Relaxed structures: Sr3Sc2Cu2O5Se2

In Sr3Sc2Cu2O5Se2, every Cu atom was replaced by Li, Ag or Au. Each began in the structure of Sr3Sc2Cu2O5Se2, and the atoms and the lattice relaxed within its symmetry.

Sr3Sc2Cu2O5Se2 (I4/mmm), relaxed in r2SCAN+D3(BJ):
{"group": "I4/mmm", "cell": {"a": 4.085, "c": 26.424}, "sites": [["Cu", "4d", 0, 0.5, 0.25], ["O", "2b", 0, 0, 0.5], ["O", "8g", 0, 0.5, 0.0839], ["Sc", "4e", 0, 0, 0.4256], ["Se", "4e", 0, 0, 0.3046], ["Sr", "2a", 0, 0, 0], ["Sr", "4e", 0, 0, 0.1405]]}

Sr3Sc2Li2O5Se2 (I4/mmm), relaxed in PBEsol:
{"group": "I4/mmm", "cell": {"a": 4.094, "c": 26.837}, "sites": [["Li", "4d", 0, 0.5, 0.25], ["O", "2b", 0, 0, 0.5], ["O", "8g", 0, 0.5, 0.0821], ["Sc", "4e", 0, 0, 0.4269], ["Se", "4e", 0, 0, 0.3064], ["Sr", "2a", 0, 0, 0], ["Sr", "4e", 0, 0, 0.137]]}

Sr3Sc2Li2O5Se2 (I4/mmm), relaxed in r2SCAN+D3(BJ):
{"group": "I4/mmm", "cell": {"a": 4.104, "c": 26.86}, "sites": [["Li", "4d", 0, 0.5, 0.25], ["O", "2b", 0, 0, 0.5], ["O", "8g", 0, 0.5, 0.082], ["Sc", "4e", 0, 0, 0.4269], ["Se", "4e", 0, 0, 0.3058], ["Sr", "2a", 0, 0, 0], ["Sr", "4e", 0, 0, 0.1373]]}

Sr3Sc2Ag2O5Se2 (I4/mmm), relaxed in PBEsol:
{"group": "I4/mmm", "cell": {"a": 4.109, "c": 27.498}, "sites": [["Ag", "4d", 0, 0.5, 0.25], ["O", "2b", 0, 0, 0.5], ["O", "8g", 0, 0.5, 0.08], ["Sc", "4e", 0, 0, 0.4288], ["Se", "4e", 0, 0, 0.3151], ["Sr", "2a", 0, 0, 0], ["Sr", "4e", 0, 0, 0.1341]]}

Sr3Sc2Ag2O5Se2 (I4/mmm), relaxed in r2SCAN+D3(BJ):
{"group": "I4/mmm", "cell": {"a": 4.119, "c": 27.734}, "sites": [["Ag", "4d", 0, 0.5, 0.25], ["O", "2b", 0, 0, 0.5], ["O", "8g", 0, 0.5, 0.0793], ["Sc", "4e", 0, 0, 0.4293], ["Se", "4e", 0, 0, 0.3159], ["Sr", "2a", 0, 0, 0], ["Sr", "4e", 0, 0, 0.1332]]}

Sr3Sc2Au2O5Se2 (I4/mmm), unstable to distortion according to a learned potential, relaxed in PBEsol:
{"group": "I4/mmm", "cell": {"a": 4.105, "c": 27.496}, "sites": [["Au", "4d", 0, 0.5, 0.25], ["O", "2b", 0, 0, 0.5], ["O", "8g", 0, 0.5, 0.0802], ["Sc", "4e", 0, 0, 0.4288], ["Se", "4e", 0, 0, 0.3167], ["Sr", "2a", 0, 0, 0], ["Sr", "4e", 0, 0, 0.1349]]}

Sr3Sc2Au2O5Se2 (I4/mmm), unstable to distortion according to a learned potential, relaxed in r2SCAN+D3(BJ):
{"group": "I4/mmm", "cell": {"a": 4.113, "c": 27.723}, "sites": [["Au", "4d", 0, 0.5, 0.25], ["O", "2b", 0, 0, 0.5], ["O", "8g", 0, 0.5, 0.0795], ["Sc", "4e", 0, 0, 0.4293], ["Se", "4e", 0, 0, 0.3174], ["Sr", "2a", 0, 0, 0], ["Sr", "4e", 0, 0, 0.134]]}
